Relaxed structures: URhSn

One point defect at a time was put into URhSn: Rh vacancy (next to 3 Sn and 6 U); Sn vacancy; Sn-on-U antisite. The perfect cell has 27 atoms. In each cell the atoms and the lattice relaxed.

URhSn (P-62m), spin-polarized, relaxed in PBEsol:
{"group": "P-62m", "cell": {"a": 7.213, "c": 4.038}, "sites": [["Rh", "1b", 0, 0, 0.5], ["Rh", "2c", "1/3", "2/3", 0], ["Sn", "3f", 0, 0.7484, 0], ["U", "3g", 0, 0.4192, 0.5]]}

A neutral Rh vacancy (next to 3 Sn and 6 U) in URhSn (P-62m), 27-atom cell, spin-polarized, relaxed in PBEsol:
{"group": "R3", "cell": {"a": 12.374, "c": 12.262}, "sites": [["Rh", "3a", 0, 0, 0.0006], ["Rh", "3a", 0, 0, 0.6552], ["Rh", "9b", 0.0003, 0.3373, 0.8336], ["Rh", "9b", 0.001, 0.6623, 0.0015], ["Sn", "9b", 0.0731, 0.2301, 0.3363], ["Sn", "9b", 0.0817, 0.2505, 0.6682], ["Sn", "9b", 0.082, 0.5008, 0.6631], ["U", "9b", 0.1878, 0.724, 0.1749], ["U", "9b", 0.1923, 0.7222, 0.4978], ["U", "9b", 0.1928, 0.14, 0.1616]]}

A neutral Sn vacancy in URhSn (P-62m), 27-atom cell, spin-polarized, relaxed in PBEsol:
26
Lattice="-3.5506 -6.1498 4.0657 7.1293 -0.0241 4.0529 -3.5856 6.1621 4.0529" pbc="T T T"
Rh 0.024 0.042 1.957
Sn 1.688 -0.054 4.03
Sn -0.891 1.435 4.03
Rh -0.025 -4.06 4.054
Rh -3.504 -2.051 4.054
Rh 3.549 -2.032 4.089
Rh 3.529 1.992 4.076
Rh -3.534 2.057 4.089
Rh -0.039 4.052 4.076
U -2.023 -3.503 5.973
U 1.387 -2.54 6.044
U -2.894 -0.069 6.044
U 4.142 -0.033 6.077
Rh 0.032 0.056 6.128
U 1.47 2.545 6.08
U -2.1 3.57 6.077
Sn 2.655 -4.607 8.067
Sn -0.907 -1.571 8.119
Sn -5.317 -0.004 8.067
Sn 2.646 4.583 8.112
Sn 1.81 -0.001 8.169
Sn -0.906 1.567 8.169
U 1.496 -2.636 10.165
U -3.031 -0.022 10.165
Rh -0.019 -0.034 10.15
U 1.561 2.704 10.282

A neutral Sn-on-U antisite in URhSn (P-62m), 27-atom cell, spin-polarized, relaxed in PBEsol:
27
Lattice="-3.6058 -6.2455 4.0456 7.2026 0.0049 4.045 -3.5971 6.24 4.045" pbc="T T T"
Rh 0.018 0.03 2.018
Sn -0.923 -1.598 4.073
Sn 1.814 -0.032 4.072
Sn -0.935 1.555 4.072
Rh 3.616 2.068 4.137
Rh -0.017 4.166 4.137
Sn -2.158 -3.738 6.097
U 1.492 -2.622 6.078
U -3.017 -0.019 6.078
Rh -0.005 -0.009 6.068
U 4.221 0.002 6.061
U 1.519 2.631 6.07
U -2.109 3.656 6.061
Rh 3.569 -2.048 8.003
Rh -3.558 2.067 8.003
Sn 2.683 -4.666 8.07
Sn -0.913 -1.581 8.084
Sn -5.383 -0.009 8.07
Sn 1.817 0.008 8.08
Sn -0.901 1.577 8.08
Rh 3.579 2.105 8.095
Rh 0.034 4.152 8.095
Sn 2.717 4.705 8.068
U 1.551 -2.624 10.105
U -3.048 0.031 10.105
Rh 0.025 0.043 10.11
U 1.519 2.632 10.088
